Relaxed structures: Cd2Hg2S3Se

Biaxial strain was applied to Cd2Hg2S3Se in the (10-10) plane. Positive strain is tensile. Indices refer to the conventional cell of the ordered crystal (P3m1). The atoms and the rest of the lattice relaxed, so that the only stress is the imposed one.

Cd2Hg2S3Se (P3m1), -2% biaxial strain in the (10-10) plane, relaxed in PBE:
{"group": "Cm", "cell": {"a": 7.547, "b": 4.179, "c": 13.634, "beta": 90.07}, "sites": [["Cd", "2a", 0.1657, 0.5, 0.0086], ["Cd", "2a", 0.4998, 0.5, 0.2501], ["Hg", "2a", 0.0019, 0, 0.7425], ["Hg", "2a", 0.1668, 0.5, 0.495], ["S", "2a", 0.1719, 0.5, 0.1955], ["S", "2a", 0.1744, 0.5, 0.6848], ["S", "2a", 0.4938, 0.5, 0.4377], ["Se", "2a", 0.4925, 0.5, 0.9399]]}

Cd2Hg2S3Se (P3m1), -1% biaxial strain in the (10-10) plane, relaxed in PBE:
{"group": "Cm", "cell": {"a": 7.467, "b": 4.222, "c": 13.774, "beta": 90.03}, "sites": [["Cd", "2a", 0.1664, 0.5, 0.0089], ["Cd", "2a", 0.5, 0.5, 0.2506], ["Hg", "2a", 0.0007, 0, 0.7433], ["Hg", "2a", 0.1667, 0.5, 0.4958], ["S", "2a", 0.1694, 0.5, 0.1947], ["S", "2a", 0.1704, 0.5, 0.6842], ["S", "2a", 0.4968, 0.5, 0.4371], ["Se", "2a", 0.4964, 0.5, 0.9394]]}

Cd2Hg2S3Se (P3m1), +1% biaxial strain in the (10-10) plane, relaxed in PBE:
{"group": "Cm", "cell": {"a": 7.307, "b": 4.307, "c": 14.052, "beta": 90.03}, "sites": [["Cd", "2a", 0.3333, 0, 0.0098], ["Cd", "2a", 0.4999, 0.5, 0.2518], ["Hg", "2a", 0.0007, 0, 0.7446], ["Hg", "2a", 0.3332, 0, 0.4971], ["S", "2a", 0.336, 0, 0.1933], ["S", "2a", 0.3369, 0, 0.6831], ["S", "2a", 0.4969, 0.5, 0.4359], ["Se", "2a", 0.4964, 0.5, 0.9384]]}

Cd2Hg2S3Se (P3m1), +2% biaxial strain in the (10-10) plane, relaxed in PBE:
{"group": "Cm", "cell": {"a": 7.232, "b": 4.35, "c": 14.191, "beta": 90.05}, "sites": [["Cd", "2a", 0.3331, 0, 0.0102], ["Cd", "2a", 0.4999, 0.5, 0.2522], ["Hg", "2a", 0.0013, 0, 0.7451], ["Hg", "2a", 0.3332, 0, 0.4977], ["S", "2a", 0.3386, 0, 0.1927], ["S", "2a", 0.3403, 0, 0.6827], ["S", "2a", 0.4939, 0.5, 0.4354], ["Se", "2a", 0.4931, 0.5, 0.938]]}

Cd2Hg2S3Se (P3m1), +2% biaxial strain in the (10-10) plane, other dimensions held, relaxed in PBE:
{"group": "Cm", "cell": {"a": 7.386, "b": 4.35, "c": 14.191, "beta": 90.0}, "sites": [["Cd", "2a", 0.3333, 0, 0.0096], ["Cd", "2a", 0.5, 0.5, 0.2517], ["Hg", "2a", 0.0008, 0, 0.7445], ["Hg", "2a", 0.333, 0, 0.497], ["S", "2a", 0.3357, 0, 0.1932], ["S", "2a", 0.3366, 0, 0.6832], ["S", "2a", 0.4971, 0.5, 0.4359], ["Se", "2a", 0.4968, 0.5, 0.9388]]}
